Relaxed structures: HfZr3N4

One point defect at a time was put into HfZr3N4: Zr vacancy (site 1 of 2); Hf vacancy. The perfect cell has 32 atoms. Its lattice was held, and the atoms relaxed.

A neutral Zr vacancy (site 1 of 2) in HfZr3N4 (Imm2), 32-atom cell, relaxed in r2SCAN:
{"group": "Fmm2", "cell": {"a": 6.352, "b": 21.879, "c": 11.003}, "sites": [["Hf", "8c", 0, 0.2496, 0.3341], ["Hf", "8d", 0.2421, 0, 0.0865], ["N", "8c", 0, 0.0606, 0.5018], ["N", "8c", 0, 0.0638, 0.0097], ["N", "8c", 0, 0.1871, 0.4987], ["N", "8c", 0, 0.1883, 0.9975], ["N", "16e", 0.2381, 0.0644, 0.2442], ["N", "16e", 0.2483, 0.1887, 0.7522], ["Zr", "4a", 0, 0, 0.3282], ["Zr", "8b", 0.25, 0.25, 0.0825], ["Zr", "8c", 0, 0.1235, 0.6691], ["Zr", "8c", 0, 0.1272, 0.1667], ["Zr", "16e", 0.246, 0.1227, 0.9149]]}

A neutral Zr vacancy (site 1 of 2) in HfZr3N4 (Imm2), 32-atom cell, relaxed in PBEsol:
{"group": "Fmm2", "cell": {"a": 6.309, "b": 21.706, "c": 10.928}, "sites": [["Hf", "8c", 0, 0.2496, 0.3341], ["Hf", "8d", 0.2429, 0, 0.0863], ["N", "8c", 0, 0.0608, 0.5014], ["N", "8c", 0, 0.0639, 0.0087], ["N", "8c", 0, 0.187, 0.4989], ["N", "8c", 0, 0.1882, 0.9975], ["N", "16e", 0.239, 0.0643, 0.2449], ["N", "16e", 0.2479, 0.1886, 0.752], ["Zr", "4a", 0, 0, 0.3286], ["Zr", "8b", 0.25, 0.25, 0.0826], ["Zr", "8c", 0, 0.1234, 0.6687], ["Zr", "8c", 0, 0.1272, 0.1667], ["Zr", "16e", 0.2466, 0.1227, 0.9152]]}

A neutral Hf vacancy in HfZr3N4 (Imm2), 32-atom cell, relaxed in r2SCAN:
{"group": "Fmm2", "cell": {"a": 6.352, "b": 21.879, "c": 11.003}, "sites": [["Hf", "4a", 0, 0, 0.8278], ["Hf", "8b", 0.25, 0.25, 0.0829], ["N", "8c", 0, 0.0611, 0.9983], ["N", "8c", 0, 0.065, 0.5081], ["N", "8c", 0, 0.1874, 0.0022], ["N", "8c", 0, 0.1891, 0.5009], ["N", "16e", 0.2357, 0.0642, 0.7467], ["N", "16e", 0.248, 0.1883, 0.2485], ["Zr", "8c", 0, 0.1233, 0.1696], ["Zr", "8c", 0, 0.127, 0.6669], ["Zr", "8c", 0, 0.2495, 0.834], ["Zr", "8d", 0.2418, 0, 0.5857], ["Zr", "16e", 0.2462, 0.1231, 0.4151]]}

A neutral Hf vacancy in HfZr3N4 (Imm2), 32-atom cell, relaxed in PBEsol:
{"group": "Fmm2", "cell": {"a": 6.309, "b": 21.706, "c": 10.928}, "sites": [["Hf", "4a", 0, 0, 0.8284], ["Hf", "8b", 0.25, 0.25, 0.083], ["N", "8c", 0, 0.0612, 0.9985], ["N", "8c", 0, 0.0648, 0.5073], ["N", "8c", 0, 0.1873, 0.0019], ["N", "8c", 0, 0.1889, 0.5003], ["N", "16e", 0.237, 0.0642, 0.7469], ["N", "16e", 0.2476, 0.1882, 0.249], ["Zr", "8c", 0, 0.1231, 0.169], ["Zr", "8c", 0, 0.1271, 0.6668], ["Zr", "8c", 0, 0.2495, 0.8338], ["Zr", "8d", 0.2425, 0, 0.5855], ["Zr", "16e", 0.2468, 0.1231, 0.4154]]}
